Relaxed structures: Sn3Si3C4Ge2

Biaxial strain was applied to Sn3Si3C4Ge2 in the (001) plane. Positive strain is tensile. Indices refer to the conventional cell of the ordered crystal (Cm). The atoms and the rest of the lattice relaxed, so that the only stress is the imposed one.

Sn3Si3C4Ge2 (Cm), -1.6% biaxial strain in the (001) plane, relaxed in r2SCAN (VASP):
{"group": "Cm", "cell": {"a": 6.09, "b": 10.53, "c": 6.336, "beta": 107.85}, "sites": [["C", "2a", 0.1317, 0, 0.4764], ["C", "2a", 0.2163, 0.5, 0.0255], ["C", "4b", 0.1436, 0.1829, 0.9836], ["Ge", "4b", 0.1849, 0.3501, 0.5303], ["Si", "2a", 0.3208, 0.5, 0.3459], ["Si", "4b", 0.3055, 0.3351, 0.9153], ["Sn", "2a", 0.2808, 0, 0.8528], ["Sn", "4b", 0.2662, 0.1563, 0.3455]]}

Sn3Si3C4Ge2 (Cm), -1.6% biaxial strain in the (001) plane, relaxed in PBEsol (VASP):
{"group": "Cm", "cell": {"a": 6.096, "b": 10.339, "c": 6.364, "beta": 106.69}, "sites": [["C", "2a", 0.2765, 0, 0.9717], ["C", "2a", 0.3752, 0.5, 0.5266], ["C", "4b", 0.3553, 0.3168, 0.0169], ["Ge", "4b", 0.3208, 0.146, 0.4627], ["Si", "2a", 0.1805, 0, 0.6612], ["Si", "4b", 0.1892, 0.1648, 0.0795], ["Sn", "2a", 0.2162, 0.5, 0.1536], ["Sn", "4b", 0.2355, 0.3423, 0.6593]]}

Sn3Si3C4Ge2 (Cm), -0.8% biaxial strain in the (001) plane, relaxed in r2SCAN (VASP):
{"group": "Cm", "cell": {"a": 6.139, "b": 10.616, "c": 6.322, "beta": 108.33}, "sites": [["C", "2a", 0.1332, 0, 0.4774], ["C", "2a", 0.2168, 0.5, 0.0247], ["C", "4b", 0.143, 0.1831, 0.9836], ["Ge", "4b", 0.185, 0.3499, 0.5275], ["Si", "2a", 0.3223, 0.5, 0.3471], ["Si", "4b", 0.3049, 0.335, 0.9143], ["Sn", "2a", 0.2794, 0, 0.8549], ["Sn", "4b", 0.2662, 0.1559, 0.3476]]}

Sn3Si3C4Ge2 (Cm), -0.8% biaxial strain in the (001) plane, relaxed in PBEsol (VASP):
{"group": "Cm", "cell": {"a": 6.145, "b": 10.423, "c": 6.35, "beta": 107.42}, "sites": [["C", "2a", 0.2763, 0, 0.9729], ["C", "2a", 0.3725, 0.5, 0.525], ["C", "4b", 0.3572, 0.3163, 0.0169], ["Ge", "4b", 0.3189, 0.1468, 0.4662], ["Si", "2a", 0.1783, 0, 0.6597], ["Si", "4b", 0.1911, 0.1649, 0.0808], ["Sn", "2a", 0.2196, 0.5, 0.1504], ["Sn", "4b", 0.2344, 0.3429, 0.6571]]}

Sn3Si3C4Ge2 (Cm), +0.8% biaxial strain in the (001) plane, relaxed in r2SCAN (VASP):
{"group": "Cm", "cell": {"a": 6.238, "b": 10.787, "c": 6.298, "beta": 108.77}, "sites": [["C", "2a", 0.28, 0, 0.9757], ["C", "2a", 0.3662, 0.5, 0.5224], ["C", "4b", 0.358, 0.3164, 0.0161], ["Ge", "4b", 0.316, 0.1501, 0.4766], ["Si", "2a", 0.1753, 0, 0.6518], ["Si", "4b", 0.1949, 0.165, 0.0867], ["Sn", "2a", 0.2232, 0.5, 0.1428], ["Sn", "4b", 0.2337, 0.3445, 0.6493]]}

Sn3Si3C4Ge2 (Cm), +0.8% biaxial strain in the (001) plane, relaxed in PBEsol (VASP):
{"group": "Cm", "cell": {"a": 6.244, "b": 10.591, "c": 6.321, "beta": 108.22}, "sites": [["C", "2a", 0.2735, 0, 0.9742], ["C", "2a", 0.3697, 0.5, 0.5234], ["C", "4b", 0.3594, 0.3155, 0.0168], ["Ge", "4b", 0.3182, 0.1474, 0.4715], ["Si", "2a", 0.1749, 0, 0.6576], ["Si", "4b", 0.1925, 0.1648, 0.0824], ["Sn", "2a", 0.2244, 0.5, 0.1465], ["Sn", "4b", 0.2337, 0.3438, 0.6535]]}

Sn3Si3C4Ge2 (Cm), +1.6% biaxial strain in the (001) plane, relaxed in r2SCAN (VASP):
{"group": "Cm", "cell": {"a": 6.288, "b": 10.873, "c": 6.286, "beta": 108.94}, "sites": [["C", "2a", 0.1339, 0, 0.4775], ["C", "2a", 0.2218, 0.5, 0.0243], ["C", "4b", 0.1415, 0.1837, 0.9842], ["Ge", "4b", 0.1835, 0.35, 0.5215], ["Si", "2a", 0.3257, 0.5, 0.3486], ["Si", "4b", 0.3053, 0.3352, 0.913], ["Sn", "2a", 0.2752, 0, 0.8579], ["Sn", "4b", 0.2664, 0.1553, 0.3521]]}

Sn3Si3C4Ge2 (Cm), +1.6% biaxial strain in the (001) plane, relaxed in PBEsol (VASP):
{"group": "Cm", "cell": {"a": 6.294, "b": 10.675, "c": 6.306, "beta": 108.61}, "sites": [["C", "2a", 0.2725, 0, 0.9748], ["C", "2a", 0.3684, 0.5, 0.5228], ["C", "4b", 0.3602, 0.3153, 0.0167], ["Ge", "4b", 0.3179, 0.1477, 0.474], ["Si", "2a", 0.1734, 0, 0.6564], ["Si", "4b", 0.1931, 0.1648, 0.0832], ["Sn", "2a", 0.2265, 0.5, 0.1447], ["Sn", "4b", 0.2333, 0.3441, 0.6517]]}

Sn3Si3C4Ge2 (Cm), +1.6% biaxial strain in the (001) plane, other dimensions held, relaxed in r2SCAN (VASP):
{"group": "Cm", "cell": {"a": 6.288, "b": 10.873, "c": 6.319, "beta": 108.86}, "sites": [["C", "2a", 0.1336, 0, 0.4768], ["C", "2a", 0.2221, 0.5, 0.0249], ["C", "4b", 0.1416, 0.1838, 0.9846], ["Ge", "4b", 0.1838, 0.3499, 0.5222], ["Si", "2a", 0.3254, 0.5, 0.3485], ["Si", "4b", 0.3053, 0.3352, 0.9131], ["Sn", "2a", 0.2747, 0, 0.857], ["Sn", "4b", 0.2664, 0.1554, 0.3515]]}

Sn3Si3C4Ge2 (Cm), +1.6% biaxial strain in the (001) plane, other dimensions held, relaxed in PBEsol (VASP):
{"group": "Cm", "cell": {"a": 6.294, "b": 10.675, "c": 6.346, "beta": 108.13}, "sites": [["C", "2a", 0.2693, 0, 0.973], ["C", "2a", 0.3699, 0.5, 0.5243], ["C", "4b", 0.3602, 0.3149, 0.016], ["Ge", "4b", 0.3186, 0.1474, 0.4727], ["Si", "2a", 0.1737, 0, 0.6573], ["Si", "4b", 0.1924, 0.1646, 0.0825], ["Sn", "2a", 0.2276, 0.5, 0.1469], ["Sn", "4b", 0.2336, 0.3439, 0.653]]}
